Mg2Hg4S3Se3 (P2/m)

This crystal was derived from Mg2Cd4S3Se3 (P2/m; itself made from CdS by substitution) by replacing Cd by Hg.

We optimised the atoms and lattice with plane-wave r2SCAN in our DFT code, keeping the symmetry. We then ran AM05 (VASP) on the result. For comparison we relaxed it with PBEsol (our DFT code) and the machine-learned potential SevenNet-0.

Computing times, on virtual CPUs of a shared AMD EPYC server
Method | k-points | One run
r2SCAN (our DFT code) | 5×9×4 | 2.2 min on 1 CPU
r2SCAN (VASP) | 5×9×4 | not given
PBEsol (our DFT code) | 5×9×4 | 76 s on 1 CPU
AM05 (VASP) | 5×9×4 | not given
r2SCAN+D3(BJ) (our DFT code) | 5×9×4 | 88 s on 1 CPU
HSE06 (VASP) | 3×5×2 | not given
HSEsol (VASP) | 3×5×2 | not given
SevenNet-0 | n/a | under 1 s on 1 CPU
One run is the wall time to compute the 12-atom cell from scratch, at fixed geometry with those k-points, plus any analysis of its bands, orbitals and charges, which differs between methods.

A machine-learned potential finds that this structure, once disturbed, distorts and gains at least 82 meV per atom. The formation energy's elemental references include the S8 molecule. The density of states is a broadened average over interpolated bands, and can be 20% or more from the value at the Fermi level itself.

data_Mg2Hg4S3Se3
_symmetry_space_group_name_H-M 'P2/m'
_symmetry_Int_Tables_number 10
_cell_length_a 6.83
_cell_length_b 3.947
_cell_length_c 9.661
_cell_angle_alpha 90
_cell_angle_beta 90.16
_cell_angle_gamma 90
loop_
_atom_site_label
_atom_site_fract_x
_atom_site_fract_y
_atom_site_fract_z
Mg1 0.1794 0.5 0.6582
S1 0.1147 0.5 0.173
S2 0.5 0.5 0.5
Se1 0.6404 0 0.1752
Se2 0 0 0.5
Hg1 0.3212 0 0.3322
Hg2 0 0 0
Hg3 0.5 0.5 0

Formation energy (eV/atom): r2SCAN gives −0.533, PBEsol gives −0.463, SevenNet-0 gives −0.408
Volume per atom (Å³): r2SCAN gives 21.70, PBEsol gives 20.99, SevenNet-0 gives 22.71
Density of states within 0.4 eV of E_F (states/eV per atom): r2SCAN gives 0.22, PBEsol gives 0.26, AM05 gives 0.26
Highest phonon at Γ (cm⁻¹): PBEsol gives 252, SevenNet-0 gives 254

It has no band gap in r2SCAN, and the states at the Fermi level are mainly S p and Se p.

At 0 K, PBEsol finds it unstable, with imaginary vibration at the zone centre (down to 97i cm⁻¹).